Relaxed structures: Co3Ag4Cu5

In Co3Ag4Cu5, every Ag atom was replaced by Ru or Pt. Each began in the structure of Co3Ag4Cu5, and the atoms and the lattice relaxed within its symmetry.

Co3Ag4Cu5 (P3m1), spin-polarized, relaxed in r2SCAN:
{"group": "P3m1", "cell": {"a": 2.669, "c": 26.087}, "sites": [["Ag", "1a", 0, 0, 0.4885], ["Ag", "1a", 0, 0, 0.6839], ["Ag", "1c", "2/3", "1/3", 0.2383], ["Ag", "1c", "2/3", "1/3", 0.5863], ["Co", "1a", 0, 0, 0.0038], ["Co", "1b", "1/3", "2/3", 0.0742], ["Co", "1b", "1/3", "2/3", 0.772], ["Cu", "1a", 0, 0, 0.151], ["Cu", "1a", 0, 0, 0.3256], ["Cu", "1a", 0, 0, 0.8491], ["Cu", "1b", "1/3", "2/3", 0.4014], ["Cu", "1c", "2/3", "1/3", 0.926]]}

Co3Ag4Cu5 (P3m1), spin-polarized, relaxed in HSE06:
{"group": "P3m1", "cell": {"a": 2.76, "c": 26.007}, "sites": [["Ag", "1a", 0, 0, 0.4882], ["Ag", "1a", 0, 0, 0.6817], ["Ag", "1c", "2/3", "1/3", 0.2398], ["Ag", "1c", "2/3", "1/3", 0.5844], ["Co", "1a", 0, 0, 0.0041], ["Co", "1b", "1/3", "2/3", 0.0752], ["Co", "1b", "1/3", "2/3", 0.7713], ["Cu", "1a", 0, 0, 0.1536], ["Cu", "1a", 0, 0, 0.3264], ["Cu", "1a", 0, 0, 0.8483], ["Cu", "1b", "1/3", "2/3", 0.4019], ["Cu", "1c", "2/3", "1/3", 0.9251]]}

Co3Ag4Cu5 (P3m1), spin-polarized, relaxed in HSE12s:
{"group": "P3m1", "cell": {"a": 2.785, "c": 26.176}, "sites": [["Ag", "1a", 0, 0, 0.4887], ["Ag", "1a", 0, 0, 0.6801], ["Ag", "1c", "2/3", "1/3", 0.2418], ["Ag", "1c", "2/3", "1/3", 0.5839], ["Co", "1a", 0, 0, 0.0023], ["Co", "1b", "1/3", "2/3", 0.0771], ["Co", "1b", "1/3", "2/3", 0.7697], ["Cu", "1a", 0, 0, 0.1562], ["Cu", "1a", 0, 0, 0.3277], ["Cu", "1a", 0, 0, 0.8466], ["Cu", "1b", "1/3", "2/3", 0.403], ["Cu", "1c", "2/3", "1/3", 0.923]]}

Co3Ru4Cu5 (P3m1), spin-polarized, relaxed in PBEsol:
{"group": "P3m1", "cell": {"a": 2.595, "c": 24.801}, "sites": [["Co", "1a", 0, 0, 0.0015], ["Co", "1b", "1/3", "2/3", 0.0762], ["Co", "1b", "1/3", "2/3", 0.757], ["Cu", "1a", 0, 0, 0.158], ["Cu", "1a", 0, 0, 0.3311], ["Cu", "1a", 0, 0, 0.8377], ["Cu", "1b", "1/3", "2/3", 0.413], ["Cu", "1c", "2/3", "1/3", 0.9194], ["Ru", "1a", 0, 0, 0.5015], ["Ru", "1a", 0, 0, 0.6734], ["Ru", "1c", "2/3", "1/3", 0.2447], ["Ru", "1c", "2/3", "1/3", 0.5864]]}

Co3Pt4Cu5 (P3m1), held on the lattice of Co3Ag4Cu5, spin-polarized, relaxed in r2SCAN:
{"group": "P3m1", "cell": {"a": 2.669, "c": 26.087}, "sites": [["Co", "1a", 0, 0, 0.0039], ["Co", "1b", "1/3", "2/3", 0.0763], ["Co", "1b", "1/3", "2/3", 0.7649], ["Cu", "1a", 0, 0, 0.1553], ["Cu", "1a", 0, 0, 0.3275], ["Cu", "1a", 0, 0, 0.8441], ["Cu", "1b", "1/3", "2/3", 0.4048], ["Cu", "1c", "2/3", "1/3", 0.9236], ["Pt", "1a", 0, 0, 0.4889], ["Pt", "1a", 0, 0, 0.6831], ["Pt", "1c", "2/3", "1/3", 0.2414], ["Pt", "1c", "2/3", "1/3", 0.5861]]}

Co3Pt4Cu5 (P3m1), held on the lattice of Co3Ag4Cu5, spin-polarized, relaxed in PBEsol:
{"group": "P3m1", "cell": {"a": 2.651, "c": 25.734}, "sites": [["Co", "1a", 0, 0, 0.0034], ["Co", "1b", "1/3", "2/3", 0.0754], ["Co", "1b", "1/3", "2/3", 0.7647], ["Cu", "1a", 0, 0, 0.1542], ["Cu", "1a", 0, 0, 0.3274], ["Cu", "1a", 0, 0, 0.8434], ["Cu", "1b", "1/3", "2/3", 0.4057], ["Cu", "1c", "2/3", "1/3", 0.9232], ["Pt", "1a", 0, 0, 0.4907], ["Pt", "1a", 0, 0, 0.6835], ["Pt", "1c", "2/3", "1/3", 0.2409], ["Pt", "1c", "2/3", "1/3", 0.5875]]}
